Relaxed structures: IrCoSi2

Films of IrCoSi2 with (001) faces were cut to different thicknesses. Each has the bulk's composition, and bare surfaces. The in-plane lattice was held at the bulk's, and all atoms relaxed.

The (001) surface of IrCoSi2 (P21), 4.6 Å film, relaxed in PBE:
8
Lattice="4.6308 0 0 0 4.5979 0 0 0 16.1906" pbc="T T F"
Ir 3.891 0.459 6.663
Si 3.064 2.785 6.69
Si 1.561 0.432 7.259
Co 0.746 2.692 7.392
Co 3.061 1.913 8.799
Si 3.877 4.172 8.931
Si 0.749 1.819 9.501
Ir 1.575 4.146 9.528

The (001) surface of IrCoSi2 (P21), 9.2 Å film, relaxed in PBE:
16
Lattice="4.6308 0 0 0 4.5979 0 0 0 20.814" pbc="T T F"
Ir 3.885 0.447 6.621
Si 3.06 2.763 6.651
Si 1.557 0.43 7.287
Co 0.749 2.722 7.443
Co 3.031 1.891 8.829
Si 3.899 4.103 8.8
Si 0.709 1.886 9.584
Ir 1.633 4.131 9.682
Ir 3.949 0.48 11.132
Si 3.024 2.726 11.23
Si 1.584 0.508 12.014
Co 0.716 2.72 11.985
Co 3.064 1.89 13.371
Si 3.872 4.181 13.527
Si 0.745 1.848 14.163
Ir 1.57 4.164 14.193

The (001) surface of IrCoSi2 (P21), 13.9 Å film, relaxed in PBE:
24
Lattice="4.6308 0 0 0 4.5979 0 0 0 25.4374" pbc="T T F"
Ir 3.892 0.446 6.622
Si 3.072 2.761 6.65
Si 1.563 0.437 7.29
Co 0.758 2.727 7.446
Co 3.032 1.886 8.825
Si 3.896 4.098 8.799
Si 0.71 1.879 9.58
Ir 1.632 4.125 9.687
Ir 3.936 0.492 11.129
Si 3.007 2.715 11.223
Si 1.577 0.499 12.029
Co 0.71 2.732 12.017
Co 3.026 1.886 13.42
Si 3.893 4.12 13.409
Si 0.691 1.903 14.215
Ir 1.62 4.126 14.309
Ir 3.947 0.494 15.75
Si 3.026 2.74 15.858
Si 1.581 0.52 16.638
Co 0.717 2.732 16.612
Co 3.073 1.891 17.992
Si 3.878 4.182 18.147
Si 0.756 1.857 18.788
Ir 1.577 4.173 18.815

The (001) surface of IrCoSi2 (P21), 18.5 Å film, relaxed in PBE:
32
Lattice="4.6308 0 0 0 4.5979 0 0 0 30.0609" pbc="T T F"
Ir 3.895 0.445 6.622
Si 3.074 2.761 6.651
Si 1.566 0.437 7.289
Co 0.761 2.727 7.446
Co 3.035 1.886 8.828
Si 3.899 4.098 8.799
Si 0.713 1.88 9.581
Ir 1.634 4.127 9.686
Ir 3.937 0.491 11.129
Si 3.009 2.716 11.22
Si 1.578 0.499 12.03
Co 0.714 2.733 12.019
Co 3.029 1.885 13.415
Si 3.892 4.118 13.407
Si 0.69 1.9 14.21
Ir 1.619 4.122 14.313
Ir 3.935 0.504 15.747
Si 3.005 2.725 15.851
Co 0.714 2.74 16.646
Si 1.576 0.507 16.653
Co 3.03 1.892 18.042
Si 3.894 4.127 18.031
Si 0.694 1.91 18.84
Ir 1.621 4.134 18.931
Ir 3.949 0.498 20.375
Si 3.028 2.746 20.48
Co 0.72 2.739 21.233
Si 1.584 0.527 21.261
Co 3.077 1.898 22.615
Si 3.881 4.188 22.771
Si 0.759 1.865 23.41
Ir 1.58 4.18 23.439
